Monoclinic MoTlOI4 from first principles

The starting structure is a calculated one from the Open Quantum Materials Database.

The geometry is from r2SCAN+rVV10 (our DFT code, 500 eV cutoff) under symmetry constraints. Single-point runs followed with the hybrid HSE06 (our DFT code). Values from rVV10 (our DFT code) follow a separate relaxation.

Computing times, on virtual CPUs of a shared AMD EPYC server
Method | k-points | One run
r2SCAN+rVV10 (our DFT code) | 6×6×3 | 1.7 min on 2 CPUs
r2SCAN+rVV10 (VASP) | 6×6×3 | not given
rVV10 (our DFT code) | 6×6×3 | 2 min on 1 CPU
r2SCAN (our DFT code) | 6×6×3 | 2.5 min on 2 CPUs
TASK (VASP) | 6×6×3 | not given
HSE06 (our DFT code) | 4×4×2 | 1.8 min on 2 CPUs
HISS (our DFT code) | 4×4×2 | 98 s on 2 CPUs
PBEsol+DMFT (w2dynamics) | 10×10×4 | not given
One run is the wall time to compute the 7-atom cell from scratch, at fixed geometry with those k-points, plus any analysis of its bands, orbitals and charges, which differs between methods. DMFT's k-points and times are for primitive cells, which can have fewer atoms, and one run covers its bands and all the iterations of its loop.

Spin-orbit coupling is left out of the properties listed below, though the crystal holds I and Tl. The formation energy's elemental references include the I2 molecule. Bulk MoTlOI4 was computed with parallel spins. At its relaxed geometry under rVV10, the lower of two antiparallel starts ends about 15 meV per magnetic atom lower, so the moment, gap and stability given are not the ground state's.

Band gap (eV): r2SCAN+rVV10 gives 0.30, HSE06 gives 0.89, rVV10 gives 0.00
Formation energy (eV/atom): r2SCAN+rVV10 gives −1.010, rVV10 gives −1.018
Spin moment per atom (μB): r2SCAN+rVV10 gives 0.14, HSE06 gives 0.14, rVV10 gives 0.14
Volume per atom (Å³): r2SCAN+rVV10 gives 32.00, rVV10 gives 32.12

In r2SCAN+rVV10 the valence edge is mainly I p and Mo d; the conduction edge is mainly Mo d. The hybrid HISS in our DFT code disagrees on the band gap, giving 1.30 eV. Dynamical mean-field theory (PBEsol+DMFT in w2dynamics; U = 3.7 eV and J = 0.53 eV on Mo d; a static U of 3 eV on I p and 8 eV on O p) describes the paramagnet at 600 K. Such results depend on U and J, and a gap is typically 0.6 eV off. The paramagnet is an insulator, whose states are 49% Mo d just below the gap and 64% just above. It has a gap of about 0.2 eV and unscreened d moments of up to 0.9 μB.

At 0 K, rVV10 finds no imaginary vibration at the zone centre.

The crystal is monoclinic (C2). Its primitive cell in extended XYZ format, in Å:
7
Lattice="7.1376 -2.0071 0.0359 7.1376 2.0071 0.0359 -2.4695 0 7.8052" pbc="T T T"
O 5.903 1.99 3.938
Mo 5.903 0.275 3.938
I 8.287 -0.1 2.662
I 3.518 -0.1 5.215
I 7.218 -0.084 6.33
I 4.587 -0.084 1.547
Tl 7.138 1.927 0.036